Relaxed structures: InGaP2

In InGaP2, one Ga atom in 9 was replaced by Cd or Hg. All runs used one cell of 36 atoms, in which the atoms and the lattice relaxed.

InGaP2 (P3m1), relaxed in PBE (GPAW):
{"group": "P3m1", "cell": {"a": 4.051, "c": 6.679}, "sites": [["Ga", "1c", "2/3", "1/3", 0.4881], ["In", "1b", "1/3", "2/3", 0.9893], ["P", "1b", "1/3", "2/3", 0.375], ["P", "1c", "2/3", "1/3", 0.8476]]}

Cd substituting for Ga in InGaP2 (P3m1), 1 in 9, relaxed in PBEsol (VASP):
{"group": "R3m", "cell": {"a": 11.995, "c": 19.83}, "sites": [["Cd", "3a", 0, 0, 0.2837], ["Ga", "3a", 0, 0, 0.6146], ["Ga", "3a", 0, 0, 0.9487], ["Ga", "18c", 0.0024, 0.335, 0.2825], ["In", "9b", 0.1082, 0.5541, 0.1149], ["In", "9b", 0.1105, 0.5553, 0.4477], ["In", "9b", 0.1111, 0.2222, 0.1121], ["P", "3a", 0, 0, 0.1572], ["P", "3a", 0, 0, 0.495], ["P", "3a", 0, 0, 0.8292], ["P", "9b", 0.0996, 0.5498, 0.988], ["P", "9b", 0.1093, 0.5547, 0.6506], ["P", "9b", 0.111, 0.5555, 0.3189], ["P", "18c", 0.0003, 0.3321, 0.1633]]}

Cd substituting for Ga in InGaP2 (P3m1), 1 in 9, relaxed in PBE (GPAW):
{"group": "R3m", "cell": {"a": 12.187, "c": 20.105}, "sites": [["Cd", "3a", 0, 0, 0.2832], ["Ga", "3a", 0, 0, 0.6145], ["Ga", "3a", 0, 0, 0.9486], ["Ga", "18c", 0.0025, 0.3349, 0.2825], ["In", "9b", 0.1083, 0.5541, 0.115], ["In", "9b", 0.1106, 0.5553, 0.4481], ["In", "9b", 0.1109, 0.2219, 0.1125], ["P", "3a", 0, 0, 0.1568], ["P", "3a", 0, 0, 0.4943], ["P", "3a", 0, 0, 0.8285], ["P", "9b", 0.1008, 0.5504, 0.9884], ["P", "9b", 0.1094, 0.5547, 0.6513], ["P", "9b", 0.1111, 0.2222, 0.6528], ["P", "18c", 0.0004, 0.3322, 0.1625]]}

Hg substituting for Ga in InGaP2 (P3m1), 1 in 9, relaxed in PBEsol (VASP):
{"group": "R3m", "cell": {"a": 11.99, "c": 19.833}, "sites": [["Ga", "3a", 0, 0, 0.6146], ["Ga", "3a", 0, 0, 0.9486], ["Ga", "18c", 0.0023, 0.3348, 0.2824], ["Hg", "3a", 0, 0, 0.2835], ["In", "9b", 0.1084, 0.5542, 0.115], ["In", "9b", 0.1106, 0.5553, 0.4476], ["In", "9b", 0.1109, 0.5555, 0.7787], ["P", "3a", 0, 0, 0.1572], ["P", "3a", 0, 0, 0.4952], ["P", "3a", 0, 0, 0.8292], ["P", "9b", 0.1002, 0.5501, 0.988], ["P", "9b", 0.1093, 0.5547, 0.6507], ["P", "9b", 0.1111, 0.5555, 0.319], ["P", "18c", 0.0003, 0.3321, 0.1633]]}

Hg substituting for Ga in InGaP2 (P3m1), 1 in 9, relaxed in PBE (GPAW):
{"group": "R3m", "cell": {"a": 12.189, "c": 20.114}, "sites": [["Ga", "3a", 0, 0, 0.6146], ["Ga", "3a", 0, 0, 0.9486], ["Ga", "18c", 0.0023, 0.3348, 0.2823], ["Hg", "3a", 0, 0, 0.2832], ["In", "9b", 0.1084, 0.5542, 0.1153], ["In", "9b", 0.1106, 0.5553, 0.4481], ["In", "9b", 0.1111, 0.5555, 0.7791], ["P", "3a", 0, 0, 0.1564], ["P", "3a", 0, 0, 0.4944], ["P", "3a", 0, 0, 0.8285], ["P", "9b", 0.1004, 0.5502, 0.9886], ["P", "9b", 0.1094, 0.5547, 0.6513], ["P", "9b", 0.1111, 0.2221, 0.6529], ["P", "18c", 0.0003, 0.3321, 0.1625]]}
